Monoclinic Si3CN4 from first principles

This crystal was built from CN (Pnnm) by replacing 75% of the C by Si in an ordered pattern.

How was it computed?
We optimised the atoms and lattice with plane-wave r2SCAN in our DFT code, keeping the symmetry. We then ran the hybrid HSE06 (VASP) on the result. For comparison we relaxed it with PBEsol (our DFT code).

Computing times, on virtual CPUs of a shared AMD EPYC server
Method | k-points | One run
r2SCAN (our DFT code) | 6×5×11 | 76 s on 1 CPU
PBEsol (our DFT code) | 6×5×11 | 54 s on 1 CPU
r2SCAN+D3(BJ) (our DFT code) | 6×5×11 | 25 s on 1 CPU
HSE06 (VASP) | 4×3×6 | not given
HISS (our DFT code) | 4×3×6 | 1.7 min on 1 CPU
RPA@r2SCAN (VASP) | n/a | not given
One run is the wall time to compute the 8-atom cell from scratch, at fixed geometry with those k-points, plus any analysis of its bands, orbitals and charges, which differs between methods. The RPA's time for a cell covers about twenty starts of its program, on the primitive cell and several k-meshes, which count as one run.

The formation energy's elemental references include diamond-cubic C.

Where are the atoms?
data_Si3CN4
_symmetry_space_group_name_H-M 'Pm'
_symmetry_Int_Tables_number 6
_cell_length_a 4.559
_cell_length_b 2.778
_cell_length_c 6.703
_cell_angle_alpha 90
_cell_angle_beta 91.14
_cell_angle_gamma 90
loop_
_atom_site_label
_atom_site_fract_x
_atom_site_fract_y
_atom_site_fract_z
Si1 0.9403 0 0.1809
Si2 0.0478 0 0.8375
C1 0.4612 0.5 0.3505
Si3 0.5438 0.5 0.6289
N1 0.7432 0 0.6794
N2 0.2852 0 0.3052
N3 0.2447 0.5 0.7787
N4 0.7339 0.5 0.2388

What does the calculation predict?
Method | Band gap (eV) | Formation energy (eV/atom) | Volume per atom (Å³) | Mean static permittivity
r2SCAN | 1.28 | −0.472 | 10.61 | 8.5
HSE06 | 1.97 | n/a | n/a | n/a
PBEsol | 0.79 | −0.467 | 10.62 | n/a

In r2SCAN the gap is indirect; the valence edge is mainly N p; the conduction edge is mainly Si p and N s. The hybrid HISS in our DFT code disagrees on the band gap, giving 2.56 eV. The cohesive energies that follow leave out zero-point motion and spin-orbit coupling. Auxiliary-field quantum Monte Carlo (AFQMC, in our DFT code with VASP) gives a cohesive energy of 5.60 ± 0.07 eV/atom at the r2SCAN geometry, while PBEsol gives 6.06, r2SCAN gives 5.54, Hartree-Fock gives 3.32 and the RPA on Hartree-Fock's orbitals gives 5.13.

What is known of its stability?
At 0 K, r2SCAN finds no imaginary vibration at the zone centre. Its r2SCAN energy of mixing from CN and SiN in the Pnnm structure is +179 meV/atom. The RPA's numerical error is about 5 meV per atom in a crystal with a clear gap and 15 in one without, or at times three times that, so it doesn't resolve smaller differences. In RPA@r2SCAN (VASP), at the r2SCAN geometry, this crystal's formation energy from the elements is −0.388 eV/atom, and its energy of mixing from CN and SiN in the Pnnm structure is 183.5 meV/atom.